Co2GaAs (Pmn21)

This crystal was built from Ni2GaAs (Pmn21; itself made from NiGe by substitution) by replacing Ni by Co.

PBEsol: plane-wave DFT (VASP), gave the structure
PET-OMat-S: machine-learned potential, relaxed for itself

Computing times, on virtual CPUs of a shared server
Method | k-points | One run
PBEsol (VASP) | 11×7×7 | 3.7 min on 4 CPUs
PET-OMat-S | n/a | under 1 s on 1 CPU
One run is the wall time to compute the 8-atom cell from scratch, at fixed geometry with those k-points, plus any analysis of its bands, orbitals and charges, which differs between methods.

The density of states is a broadened average over interpolated bands, and can be 20% or more from the value at the Fermi level itself. The spins were started parallel, and another order may lie lower.

Property | Method and value
Formation energy (eV/atom) | PBEsol gives −0.273, PET-OMat-S gives −0.211
Spin moment per atom (μB) | PBEsol gives 0.06
Volume per atom (Å³) | PBEsol gives 12.75, PET-OMat-S gives 13.43
Bulk modulus (GPa) | PET-OMat-S gives 135
Density of states within 0.4 eV of E_F (states/eV per atom) | PBEsol gives 0.70

It has no band gap in PBEsol, and the states at the Fermi level are mainly Co d.

At 0 K, PET-OMat-S finds no imaginary vibration in a supercell of 32 atoms.

The crystal is orthorhombic (Pmn21). Its primitive cell in fractional coordinates:
a, b, c = 3.095, 5.488, 6.004 Å; α, β, γ = 90°, 90°, 90°
Co 0.5 0.2293 0.3021
Co 0 0.2385 0.696
Co 0.5 0.7615 0.196
Co 0 0.7707 0.8021
Ga 0 0.4556 0.0684
Ga 0.5 0.5444 0.5684
As 0.5 0.0649 0.9335
As 0 0.9351 0.4335